Ti2Sn2S5Te3 (P3m1)

This crystal was modelled from W2Sn2S5Te3 (P3m1; itself made from WS2 by substitution) by replacing W by Ti.

VASP relaxed the cell in rev-vdW-DF2, with PBE PAW potentials (S, Ti_sv, Sn_d, Te), a 450 eV cutoff, Gaussian smearing of 0.1 eV.

Computing times, on virtual CPUs of a shared Intel Xeon server
Method | k-points | One run
rev-vdW-DF2 (VASP) | 10×10×1 | 3.9 min on 8 CPUs
One run is the wall time to compute the 12-atom cell from scratch, at fixed geometry with those k-points, plus any analysis of its bands, orbitals and charges, which differs between methods.

A machine-learned potential finds that this structure, once disturbed, distorts and gains at least 91 meV per atom. The formation energy's elemental references include the S8 molecule. The density of states is a broadened average over interpolated bands, and can be 20% or more from the value at the Fermi level itself. The spins were started parallel, and another order may lie lower.

The crystal is trigonal (P3m1). Its primitive cell in POSCAR format:
Ti2Sn2S5Te3
1.0
-1.7565 -3.0423 0
3.5129 0 0
0 0 26.1797
S Sn Te Ti
5 2 3 2
Direct
0.3333 0.6667 0.3139
0.6667 0.3333 0.0767
0.6667 0.3333 0.2023
0.6667 0.3333 0.5583
0.6667 0.3333 0.6696
0.3333 0.6667 0.1403
0.6667 0.3333 0.8741
0.3333 0.6667 0.4387
0.3333 0.6667 0.7833
0.3333 0.6667 0.966
0.6667 0.3333 0.3634
0.3333 0.6667 0.6134

Method | Formation energy (eV/atom) | Spin moment per atom (μB) | Volume per atom (Å³) | Density of states within 0.4 eV of E_F (states/eV per atom)
rev-vdW-DF2 | −0.600 | 0.02 | 23.32 | 0.57

It has no band gap in rev-vdW-DF2, and the states at the Fermi level are mainly Ti d and Te p.